Relaxed structures: InNH5OF4

One point defect at a time was put into InNH5OF4: F vacancy (site 1 of 4); F vacancy (site 4 of 4). The perfect cell has 24 atoms. Its lattice was held, and the atoms relaxed.

InNH5OF4 (P-1), relaxed in HSE06 (VASP):
{"group": "P-1", "cell": {"a": 5.817, "b": 6.286, "c": 6.81, "alpha": 69.28, "beta": 88.11, "gamma": 79.52}, "sites": [["F", "2i", 0.143, 0.4338, 0.788], ["F", "2i", 0.2165, 0.9168, 0.6366], ["F", "2i", 0.3771, 0.6782, 0.0088], ["F", "2i", 0.3844, 0.6885, 0.3848], ["H", "2i", 0.0496, 0.9408, 0.8128], ["H", "2i", 0.1006, 0.3845, 0.2897], ["H", "2i", 0.1133, 0.1916, 0.978], ["H", "2i", 0.2056, 0.9086, 0.1346], ["H", "2i", 0.2326, 0.1348, 0.4481], ["In", "2i", 0.4391, 0.5869, 0.7223], ["N", "2i", 0.0621, 0.0358, 0.0679], ["O", "2i", 0.2477, 0.27, 0.3193]]}

InNH5OF4 (P-1), relaxed in PBEsol (GPAW):
{"group": "P-1", "cell": {"a": 5.72, "b": 6.163, "c": 6.73, "alpha": 69.56, "beta": 89.42, "gamma": 80.74}, "sites": [["F", "2i", 0.139, 0.432, 0.7803], ["F", "2i", 0.2141, 0.9199, 0.6325], ["F", "2i", 0.3796, 0.6846, 0.005], ["F", "2i", 0.386, 0.6942, 0.3812], ["H", "2i", 0.0531, 0.9388, 0.8096], ["H", "2i", 0.0918, 0.389, 0.2867], ["H", "2i", 0.1176, 0.1973, 0.9792], ["H", "2i", 0.209, 0.9064, 0.1434], ["H", "2i", 0.2277, 0.1293, 0.4477], ["In", "2i", 0.4424, 0.588, 0.7219], ["N", "2i", 0.0629, 0.0369, 0.0705], ["O", "2i", 0.2408, 0.2676, 0.3115]]}

InNH5OF4 (P-1), relaxed in r2SCAN (VASP):
{"group": "P-1", "cell": {"a": 5.754, "b": 6.191, "c": 6.774, "alpha": 69.88, "beta": 89.25, "gamma": 80.7}, "sites": [["F", "2i", 0.1396, 0.4296, 0.7822], ["F", "2i", 0.2156, 0.9183, 0.6338], ["F", "2i", 0.3747, 0.6798, 0.0074], ["F", "2i", 0.3864, 0.6917, 0.383], ["H", "2i", 0.0505, 0.9425, 0.8105], ["H", "2i", 0.0977, 0.3854, 0.2882], ["H", "2i", 0.1171, 0.1923, 0.9844], ["H", "2i", 0.2061, 0.9058, 0.1399], ["H", "2i", 0.2291, 0.1321, 0.4448], ["In", "2i", 0.4393, 0.5873, 0.7223], ["N", "2i", 0.0633, 0.0351, 0.0717], ["O", "2i", 0.2432, 0.2672, 0.3136]]}

A neutral F vacancy (site 1 of 4) in InNH5OF4 (P-1), 24-atom cell, spin-polarized, relaxed in HSE06 (VASP) (doubtful: the result may have an error that comes from the set-up or the analysis):
23
Lattice="5.8168 0.041 0.0218 1.1 6.1887 0.0366 0.1834 2.3762 6.3788" pbc="T T T"
H 0.971 1.051 0.142
F 2.913 4.232 0.098
H 6.066 5.088 0.112
N 0.406 0.311 0.566
H 2.146 5.826 1.078
H 5.567 0.79 1.309
F 5.706 4.069 1.372
H 1.121 3.083 1.805
In 3.821 3.255 1.761
O 1.839 2.428 1.985
F 4.664 1.367 2.335
F 3.041 5.199 2.415
H 1.621 1.926 2.829
H 5.387 6.725 3.558
F 4.175 3.444 3.871
F 2.41 7.339 4.085
H 5.836 5.454 4.374
O 5.19 6.174 4.37
In 3.161 5.321 4.647
H 1.545 7.841 5.207
H 4.946 2.736 5.588
N 6.731 8.253 6.007
F 4.321 4.42 6.331

A neutral F vacancy (site 1 of 4) in InNH5OF4 (P-1), 24-atom cell, spin-polarized, relaxed in PBEsol (GPAW) (doubtful: the result may have an error that comes from the set-up or the analysis):
23
Lattice="5.72 -0.0221 -0.0246 1.0153 6.0788 0.0275 0.1043 2.3366 6.3106" pbc="T T T"
H 5.883 4.903 0.027
F 2.876 4.192 0.051
H 0.96 1.083 0.154
N 0.383 0.321 0.556
H 2.05 5.724 1.086
H 5.421 0.732 1.255
F 5.578 3.985 1.368
In 3.689 3.161 1.729
H 1.004 3.058 1.752
O 1.719 2.353 1.89
F 4.567 1.291 2.322
F 2.906 5.1 2.372
H 1.517 1.856 2.773
H 5.242 6.568 3.499
F 4.043 3.331 3.84
F 2.291 7.219 4.002
H 5.668 5.227 4.256
O 5.062 5.997 4.334
In 3.016 5.2 4.591
H 1.426 7.686 5.106
H 4.773 2.627 5.402
N 6.481 8.039 5.853
F 4.092 4.256 6.276

A neutral F vacancy (site 1 of 4) in InNH5OF4 (P-1), 24-atom cell, spin-polarized, relaxed in r2SCAN (VASP) (doubtful: the result may have an error that comes from the set-up or the analysis):
23
Lattice="5.7537 -0.0207 -0.0164 1.023 6.1058 0.0131 0.1147 2.3301 6.3598" pbc="T T T"
H 5.912 4.943 0.009
H 0.946 1.063 0.134
F 2.835 4.171 0.07
N 0.388 0.309 0.549
H 2.056 5.736 1.023
H 5.479 0.709 1.257
F 5.627 4.007 1.379
In 3.744 3.178 1.739
H 1.058 3.036 1.791
O 1.762 2.353 1.939
F 4.599 1.297 2.316
F 2.971 5.116 2.394
H 1.554 1.849 2.79
H 5.243 6.597 3.527
F 4.07 3.335 3.864
F 2.297 7.205 4.033
H 5.693 5.323 4.345
O 5.054 6.055 4.352
In 3.019 5.195 4.619
H 1.409 7.705 5.142
H 4.814 2.623 5.468
N 6.514 8.057 5.887
F 4.198 4.311 6.297

A neutral F vacancy (site 4 of 4) in InNH5OF4 (P-1), 24-atom cell, spin-polarized, relaxed in HSE06 (VASP) (doubtful: the result may have an error that comes from the set-up or the analysis):
23
Lattice="5.8168 0.041 0.0218 1.1 6.1887 0.0366 0.1834 2.3762 6.3788" pbc="T T T"
H 5.989 5.09 0.235
N 0.437 0.349 0.317
H 2.311 5.852 0.571
F 3.191 4.664 0.716
H 5.794 0.738 1.208
F 5.775 3.85 1.337
In 3.892 3.014 1.71
H 1.159 2.979 1.807
O 1.888 2.363 2.086
F 4.701 1.155 2.22
H 1.662 1.959 2.97
H 5.509 6.671 3.635
F 4.172 3.355 3.749
In 3.228 5.327 4.321
F 2.425 7.374 4.277
O 5.243 6.266 4.497
H 5.948 5.62 4.759
F 1.356 4.714 5.211
H 1.233 7.789 5.164
H 4.708 2.69 5.681
N 6.55 8.235 6.018
H 0.974 3.529 6.112
F 3.984 4.475 6.182

A neutral F vacancy (site 4 of 4) in InNH5OF4 (P-1), 24-atom cell, spin-polarized, relaxed in PBEsol (GPAW) (doubtful: the result may have an error that comes from the set-up or the analysis):
23
Lattice="5.72 -0.0221 -0.0246 1.0153 6.0788 0.0275 0.1043 2.3366 6.3106" pbc="T T T"
H 5.811 4.909 0.194
N 0.435 0.359 0.342
F 3.149 4.6 0.634
H 2.248 5.752 0.591
H 5.665 0.681 1.191
F 5.649 3.773 1.338
In 3.75 2.938 1.667
H 1.045 2.929 1.768
O 1.771 2.252 2
F 4.576 1.076 2.172
H 1.564 1.853 2.921
H 5.311 6.549 3.526
F 4.049 3.214 3.72
In 3.098 5.178 4.217
F 2.274 7.21 4.178
O 5.049 6.144 4.418
H 5.77 5.47 4.661
F 1.219 4.663 5.135
H 1.12 7.62 5.092
H 4.55 2.584 5.529
N 6.311 8.018 5.895
H 0.89 3.519 6.067
F 3.821 4.333 6.087

A neutral F vacancy (site 4 of 4) in InNH5OF4 (P-1), 24-atom cell, spin-polarized, relaxed in r2SCAN (VASP) (doubtful: the result may have an error that comes from the set-up or the analysis):
23
Lattice="5.7537 -0.0207 -0.0164 1.023 6.1058 0.0131 0.1147 2.3301 6.3598" pbc="T T T"
H 5.846 4.955 0.165
N 0.456 0.341 0.336
H 2.253 5.75 0.535
F 3.145 4.566 0.639
H 5.754 0.643 1.2
F 5.699 3.748 1.294
In 3.813 2.912 1.653
H 1.103 2.897 1.761
O 1.814 2.249 2.029
F 4.612 1.05 2.179
H 1.599 1.88 2.937
H 5.34 6.541 3.575
F 4.102 3.267 3.693
In 3.07 5.21 4.242
F 2.308 7.274 4.238
O 5.059 6.155 4.445
H 5.761 5.509 4.73
H 1.075 7.693 5.112
F 1.239 4.72 5.262
H 4.578 2.624 5.653
N 6.337 8.062 5.937
H 0.911 3.496 6.134
F 3.854 4.326 6.101
